Relaxed structures: YLuSe2F2

Films of YLuSe2F2 with (11-20) faces were cut to different thicknesses. Each has the bulk's composition, and bare surfaces. Indices refer to the conventional cell of the ordered crystal (R-3m). The in-plane lattice was held at the bulk's, and all atoms relaxed.

The (11-20) surface of YLuSe2F2 (R-3m), 4.0 Å film, relaxed in PBE:
12
Lattice="9.214 0 0 -1.7692 6.7656 0 0 0 15.0187" pbc="T T F"
Se 7.231 1.15 6.288
F 3.82 1.884 6.288
F 3.624 4.882 6.288
Se 0.214 5.616 6.288
Y 4.607 0 7.136
Lu -0.885 3.383 7.349
Lu 0 0 7.669
Y 3.722 3.383 7.883
F 4.509 1.499 8.731
Se 1.098 2.233 8.731
Se 6.347 4.533 8.731
F 2.936 5.267 8.731

The (11-20) surface of YLuSe2F2 (R-3m), 6.1 Å film, relaxed in PBE:
18
Lattice="9.214 0 0 -1.7692 6.7656 0 0 0 17.0375" pbc="T T F"
Se 7.442 0.868 6.28
Se 0.003 5.898 6.28
Y 4.607 0 6.714
F 3.67 2.002 6.719
Lu -0.885 3.383 6.663
F 3.774 4.764 6.719
Lu 0 0 8.519
F 5.095 1.137 8.519
Se 0.925 2.611 8.519
Y 3.722 3.383 8.519
Se 6.519 4.155 8.519
F 2.35 5.629 8.519
Y 4.607 0 10.323
F 3.67 2.002 10.318
F 3.774 4.764 10.318
Lu -0.885 3.383 10.374
Se 7.442 0.868 10.758
Se 0.003 5.898 10.758

The (11-20) surface of YLuSe2F2 (R-3m), 8.1 Å film, relaxed in PBE:
24
Lattice="9.214 0 0 -1.7692 6.7656 0 0 0 19.0562" pbc="T T F"
Se 7.373 0.897 6.276
Se 0.072 5.869 6.276
F 3.754 2.008 6.57
F 3.69 4.758 6.57
Lu -0.885 3.383 6.811
Y 4.607 0 6.878
Lu 0 0 8.19
Y 3.722 3.383 8.305
Se 0.91 2.609 8.611
Se 6.534 4.156 8.611
F 4.835 1.22 8.679
F 2.609 5.546 8.679
Se 7.419 0.774 10.446
F 3.494 2.163 10.377
F 3.951 4.603 10.377
Se 0.026 5.992 10.446
Y 4.607 0 10.751
Lu -0.885 3.383 10.867
Lu 0 0 12.246
Y 3.722 3.383 12.179
F 4.575 1.375 12.486
F 2.87 5.391 12.486
Se 0.957 2.486 12.78
Se 6.488 4.28 12.78
